Relaxed structures: Sc2Se

One point defect at a time was put into Sc2Se: Sc vacancy; Se vacancy; Sc interstitial. The perfect cell has 27 atoms. Its lattice was held, and the atoms relaxed.

A neutral Sc vacancy in Sc2Se (P-3m1), 27-atom cell, relaxed in r2SCAN:
{"group": "R3m", "cell": {"a": 10.917, "c": 17.883}, "sites": [["Sc", "3a", 0, 0, 0.3491], ["Sc", "3a", 0, 0, 0.6851], ["Sc", "9b", 0.0896, 0.5448, 0.5351], ["Sc", "9b", 0.1078, 0.2156, 0.5406], ["Sc", "9b", 0.1095, 0.5548, 0.8716], ["Sc", "18c", 0.0124, 0.3405, 0.3519], ["Se", "9b", 0.2143, 0.1072, 0.1042], ["Se", "9b", 0.2199, 0.11, 0.785], ["Se", "9b", 0.2214, 0.4429, 0.1093]]}

A neutral Sc vacancy in Sc2Se (P-3m1), 27-atom cell, relaxed in PBEsol:
{"group": "R3m", "cell": {"a": 10.769, "c": 17.661}, "sites": [["Sc", "3a", 0, 0, 0.3488], ["Sc", "3a", 0, 0, 0.6863], ["Sc", "9b", 0.0897, 0.5449, 0.536], ["Sc", "9b", 0.1075, 0.215, 0.5399], ["Sc", "9b", 0.1099, 0.5549, 0.8707], ["Sc", "18c", 0.0121, 0.3404, 0.3524], ["Se", "9b", 0.2119, 0.1059, 0.1034], ["Se", "9b", 0.2199, 0.11, 0.7855], ["Se", "9b", 0.2216, 0.4433, 0.109]]}

A neutral Se vacancy in Sc2Se (P-3m1), 27-atom cell, relaxed in r2SCAN:
{"group": "R-3m", "cell": {"a": 10.917, "c": 17.883}, "sites": [["Sc", "18h", 0.1054, 0.2107, 0.9064], ["Sc", "18h", 0.1072, 0.5536, 0.2392], ["Sc", "18h", 0.1111, 0.2222, 0.2399], ["Se", "6c", 0, 0, 0.335], ["Se", "18f", 0, 0.3306, 0]]}

A neutral Se vacancy in Sc2Se (P-3m1), 27-atom cell, relaxed in PBEsol:
{"group": "R-3m", "cell": {"a": 10.769, "c": 17.661}, "sites": [["Sc", "18h", 0.1054, 0.2108, 0.9061], ["Sc", "18h", 0.1078, 0.5539, 0.2392], ["Sc", "18h", 0.1109, 0.5555, 0.9071], ["Se", "6c", 0, 0, 0.3351], ["Se", "18f", 0, 0.33, 0]]}
